Relaxed structures: ZrCl2

In ZrCl2, a fraction x of the Zr atoms was replaced by Hf. Every composition used one cell of 12 atoms with 4 of these sites, and the atoms and the lattice relaxed.

ZrCl2 (R3m), relaxed in HSE06+D3 (VASP):
{"group": "R3m", "cell": {"a": 3.372, "c": 19.785}, "sites": [["Cl", "3a", 0, 0, 0.5806], ["Cl", "3a", 0, 0, 0.7525], ["Zr", "3a", 0, 0, 0.9999]]}

ZrCl2 (R3m), relaxed in rVV10 (our DFT code):
{"group": "R3m", "cell": {"a": 3.428, "c": 19.335}, "sites": [["Cl", "3a", 0, 0, 0.5769], ["Cl", "3a", 0, 0, 0.7562], ["Zr", "3a", 0, 0, 0.9999]]}

ZrCl2 (R3m), relaxed in r2SCAN+D3(BJ) (our DFT code):
{"group": "R3m", "cell": {"a": 3.389, "c": 19.378}, "sites": [["Cl", "3a", 0, 0, 0.2452], ["Cl", "3a", 0, 0, 0.4217], ["Zr", "3a", 0, 0, 0.0001]]}

ZrCl2 (R3m), relaxed in BEEF-vdW (VASP):
{"group": "R3m", "cell": {"a": 3.423, "c": 20.332}, "sites": [["Cl", "3a", 0, 0, 0.5815], ["Cl", "3a", 0, 0, 0.7516], ["Zr", "3a", 0, 0, 0.9999]]}

ZrCl2 (R3m), relaxed in optB88-vdW (VASP):
{"group": "R3m", "cell": {"a": 3.399, "c": 19.357}, "sites": [["Cl", "3a", 0, 0, 0.2444], ["Cl", "3a", 0, 0, 0.4225], ["Zr", "3a", 0, 0, 0.0001]]}

ZrCl2 (R3m), relaxed in rev-vdW-DF2 (CP2K):
{"group": "R3m", "cell": {"a": 3.381, "c": 19.193}, "sites": [["Cl", "3a", 0, 0, 0.577], ["Cl", "3a", 0, 0, 0.7561], ["Zr", "3a", 0, 0, 0.9999]]}

HfZr3Cl8 (R3m), relaxed in rVV10 (our DFT code):
{"group": "R3m", "cell": {"a": 6.822, "c": 19.381}, "sites": [["Cl", "3a", 0, 0, 0.5762], ["Cl", "3a", 0, 0, 0.7567], ["Cl", "9b", 0.0034, 0.5017, 0.5771], ["Cl", "9b", 0.0035, 0.5018, 0.7561], ["Hf", "3a", 0, 0, 0.9999], ["Zr", "9b", 0.1675, 0.3351, 0.3332]]}

HfZr3Cl8 (R3m), relaxed in r2SCAN+D3(BJ) (our DFT code):
{"group": "R3m", "cell": {"a": 6.746, "c": 19.411}, "sites": [["Cl", "3a", 0, 0, 0.2446], ["Cl", "3a", 0, 0, 0.4224], ["Cl", "9b", 0.1686, 0.3372, 0.7547], ["Cl", "9b", 0.1686, 0.3373, 0.5788], ["Hf", "3a", 0, 0, 0.0001], ["Zr", "9b", 0.0017, 0.5009, 0.0001]]}

HfZr3Cl8 (R3m), relaxed in BEEF-vdW (VASP):
{"group": "R3m", "cell": {"a": 6.81, "c": 20.367}, "sites": [["Cl", "3a", 0, 0, 0.5807], ["Cl", "3a", 0, 0, 0.7523], ["Cl", "9b", 0.0043, 0.5021, 0.5818], ["Cl", "9b", 0.0044, 0.5022, 0.7513], ["Hf", "3a", 0, 0, 0.9999], ["Zr", "9b", 0.1678, 0.3355, 0.3332]]}

HfZr3Cl8 (R3m), relaxed in optB88-vdW (VASP):
{"group": "R3m", "cell": {"a": 6.766, "c": 19.387}, "sites": [["Cl", "3a", 0, 0, 0.5767], ["Cl", "3a", 0, 0, 0.7562], ["Cl", "9b", 0.004, 0.502, 0.5778], ["Cl", "9b", 0.0041, 0.502, 0.7554], ["Hf", "3a", 0, 0, 0.9999], ["Zr", "9b", 0.1676, 0.3352, 0.3332]]}

HfZrCl4 (Pm), relaxed in HSE06+D3 (VASP) (doubtful: two programs disagree under rVV10):
{"group": "Pm", "cell": {"a": 5.786, "b": 3.339, "c": 6.885, "beta": 106.31}, "sites": [["Cl", "1a", 0.7519, 0, 0.7442], ["Cl", "1a", 0.923, 0, 0.2563], ["Cl", "1b", 0.2428, 0.5, 0.7416], ["Cl", "1b", 0.4159, 0.5, 0.2593], ["Hf", "1b", 0.002, 0.5, 0.0003], ["Zr", "1a", 0.4984, 0, 0.0003]]}

HfZrCl4 (Pm), relaxed in rVV10 (our DFT code) (doubtful: two programs disagree under rVV10):
{"group": "Pm", "cell": {"a": 5.88, "b": 3.393, "c": 6.768, "beta": 106.84}, "sites": [["Cl", "1a", 0.24, 0, 0.7302], ["Cl", "1a", 0.4203, 0, 0.2707], ["Cl", "1b", 0.7473, 0.5, 0.7322], ["Cl", "1b", 0.926, 0.5, 0.2682], ["Hf", "1a", 0.002, 0, 0.0003], ["Zr", "1b", 0.4984, 0.5, 0.0003]]}

HfZrCl4 (Pm), relaxed in r2SCAN+D3(BJ) (our DFT code) (doubtful: two programs disagree under rVV10):
{"group": "Pm", "cell": {"a": 5.816, "b": 3.356, "c": 6.767, "beta": 106.66}, "sites": [["Cl", "1a", 0.2411, 0, 0.7348], ["Cl", "1a", 0.4183, 0, 0.2661], ["Cl", "1b", 0.7494, 0.5, 0.7373], ["Cl", "1b", 0.9247, 0.5, 0.2632], ["Hf", "1a", 0.002, 0, 0.0003], ["Zr", "1b", 0.4984, 0.5, 0.0003]]}

HfZrCl4 (Pm), relaxed in BEEF-vdW (VASP):
{"group": "Pm", "cell": {"a": 5.867, "b": 3.385, "c": 7.079, "beta": 106.05}, "sites": [["Cl", "1a", 0.2437, 0, 0.744], ["Cl", "1a", 0.4149, 0, 0.2569], ["Cl", "1b", 0.7529, 0.5, 0.7467], ["Cl", "1b", 0.922, 0.5, 0.2538], ["Hf", "1a", 0.0025, 0, 0.0003], ["Zr", "1b", 0.498, 0.5, 0.0003]]}

HfZrCl4 (Pm), relaxed in optB88-vdW (VASP):
{"group": "Pm", "cell": {"a": 5.831, "b": 3.364, "c": 6.76, "beta": 106.72}, "sites": [["Cl", "1a", 0.24, 0, 0.732], ["Cl", "1a", 0.4192, 0, 0.2689], ["Cl", "1b", 0.7486, 0.5, 0.7346], ["Cl", "1b", 0.9257, 0.5, 0.2659], ["Hf", "1a", 0.0021, 0, 0.0003], ["Zr", "1b", 0.4984, 0.5, 0.0003]]}

HfZrCl4 (Pm), relaxed in rev-vdW-DF2 (CP2K):
{"group": "Pm", "cell": {"a": 5.791, "b": 3.344, "c": 6.703, "beta": 106.73}, "sites": [["Cl", "1a", 0.7475, 0, 0.7319], ["Cl", "1a", 0.9263, 0, 0.2684], ["Cl", "1b", 0.2396, 0.5, 0.7301], ["Cl", "1b", 0.4199, 0.5, 0.2709], ["Hf", "1b", 0.0026, 0.5, 0.0002], ["Zr", "1a", 0.4981, 0, 0.0003]]}

Hf3ZrCl8 (R3m), relaxed in rVV10 (our DFT code) (doubtful: two programs disagree under rVV10):
{"group": "R3m", "cell": {"a": 6.753, "c": 19.492}, "sites": [["Cl", "3a", 0, 0, 0.2442], ["Cl", "3a", 0, 0, 0.4226], ["Cl", "9b", 0.0031, 0.5015, 0.4234], ["Cl", "9b", 0.0031, 0.5016, 0.2435], ["Hf", "9b", 0.1676, 0.3352, 0.3334], ["Zr", "3a", 0, 0, 0.0001]]}

Hf3ZrCl8 (R3m), relaxed in r2SCAN+D3(BJ) (our DFT code) (doubtful: two programs disagree under rVV10):
{"group": "R3m", "cell": {"a": 6.68, "c": 19.491}, "sites": [["Cl", "3a", 0, 0, 0.246], ["Cl", "3a", 0, 0, 0.4208], ["Cl", "9b", 0.0035, 0.5018, 0.4217], ["Cl", "9b", 0.0036, 0.5018, 0.2452], ["Hf", "9b", 0.1676, 0.3352, 0.3334], ["Zr", "3a", 0, 0, 0.0001]]}

Hf3ZrCl8 (R3m), relaxed in BEEF-vdW (VASP):
{"group": "R3m", "cell": {"a": 6.734, "c": 20.457}, "sites": [["Cl", "3a", 0, 0, 0.2491], ["Cl", "3a", 0, 0, 0.4177], ["Cl", "9b", 0.0038, 0.5019, 0.4187], ["Cl", "9b", 0.0039, 0.5019, 0.2482], ["Hf", "9b", 0.1678, 0.3356, 0.3334], ["Zr", "3a", 0, 0, 0.0001]]}

Hf3ZrCl8 (R3m), relaxed in optB88-vdW (VASP):
{"group": "R3m", "cell": {"a": 6.696, "c": 19.465}, "sites": [["Cl", "3a", 0, 0, 0.0783], ["Cl", "3a", 0, 0, 0.2549], ["Cl", "9b", 0.1685, 0.3369, 0.4106], ["Cl", "9b", 0.1685, 0.337, 0.5891], ["Hf", "9b", 0.0019, 0.501, 0.4999], ["Zr", "3a", 0, 0, 0.4999]]}

HfCl2 (R3m), relaxed in HSE06+D3 (VASP):
{"group": "R3m", "cell": {"a": 3.306, "c": 19.885}, "sites": [["Cl", "3a", 0, 0, 0.2477], ["Cl", "3a", 0, 0, 0.4192], ["Hf", "3a", 0, 0, 0.0001]]}

HfCl2 (R3m), relaxed in rVV10 (our DFT code):
{"group": "R3m", "cell": {"a": 3.359, "c": 19.555}, "sites": [["Cl", "3a", 0, 0, 0.5767], ["Cl", "3a", 0, 0, 0.7564], ["Hf", "3a", 0, 0, 0.9999]]}

HfCl2 (R3m), relaxed in r2SCAN+D3(BJ) (our DFT code):
{"group": "R3m", "cell": {"a": 3.323, "c": 19.538}, "sites": [["Cl", "3a", 0, 0, 0.5786], ["Cl", "3a", 0, 0, 0.7545], ["Hf", "3a", 0, 0, 0.9999]]}

HfCl2 (R3m), relaxed in BEEF-vdW (VASP):
{"group": "R3m", "cell": {"a": 3.348, "c": 20.511}, "sites": [["Cl", "3a", 0, 0, 0.5816], ["Cl", "3a", 0, 0, 0.7515], ["Hf", "3a", 0, 0, 0.9999]]}

HfCl2 (R3m), relaxed in optB88-vdW (VASP):
{"group": "R3m", "cell": {"a": 3.33, "c": 19.509}, "sites": [["Cl", "3a", 0, 0, 0.5776], ["Cl", "3a", 0, 0, 0.7555], ["Hf", "3a", 0, 0, 0.9999]]}
